Relaxed structures: Li3PO4

A uniaxial stress strained Li3PO4 along [001]. Positive strain is tensile. The atoms and the rest of the lattice relaxed, so that the only stress is the imposed one.

Li3PO4 (Pmn21), +0.8% uniaxial strain along [001], relaxed in PBE (VASP):
{"group": "Pmn2_1", "cell": {"a": 6.136, "b": 5.268, "c": 4.937}, "sites": [["Li", "2a", 0, 0.8451, 0.5069], ["Li", "4b", 0.2478, 0.6734, 0.0061], ["O", "2a", 0, 0.1812, 0.6843], ["O", "2a", 0, 0.895, 0.1011], ["O", "4b", 0.2084, 0.314, 0.1057], ["P", "2a", 0, 0.1755, 0.9999]]}

Li3PO4 (Pmn21), +1.6% uniaxial strain along [001], relaxed in PBE (VASP):
{"group": "Pmn2_1", "cell": {"a": 6.124, "b": 5.262, "c": 4.976}, "sites": [["Li", "2a", 0, 0.8455, 0.5063], ["Li", "4b", 0.2482, 0.6734, 0.0053], ["O", "2a", 0, 0.1814, 0.6867], ["O", "2a", 0, 0.8949, 0.101], ["O", "4b", 0.2087, 0.3141, 0.1057], ["P", "2a", 0, 0.1756, 0]]}

Li3PO4 (Pmn21), +2.4% uniaxial strain along [001], relaxed in PBE (VASP):
{"group": "Pmn2_1", "cell": {"a": 6.112, "b": 5.257, "c": 5.015}, "sites": [["Li", "2a", 0, 0.846, 0.5058], ["Li", "4b", 0.2485, 0.6735, 0.0046], ["O", "2a", 0, 0.1815, 0.689], ["O", "2a", 0, 0.8948, 0.1007], ["O", "4b", 0.209, 0.3142, 0.1056], ["P", "2a", 0, 0.1757, 0]]}

Li3PO4 (Pmn21), +2.4% uniaxial strain along [001], other dimensions held, relaxed in PBE (VASP):
{"group": "Pmn2_1", "cell": {"a": 6.148, "b": 5.275, "c": 5.015}, "sites": [["Li", "2a", 0, 0.8464, 0.5061], ["Li", "4b", 0.2484, 0.6738, 0.0052], ["O", "2a", 0, 0.1817, 0.6887], ["O", "2a", 0, 0.8955, 0.1003], ["O", "4b", 0.208, 0.3139, 0.1053], ["P", "2a", 0, 0.1758, 0.9999]]}
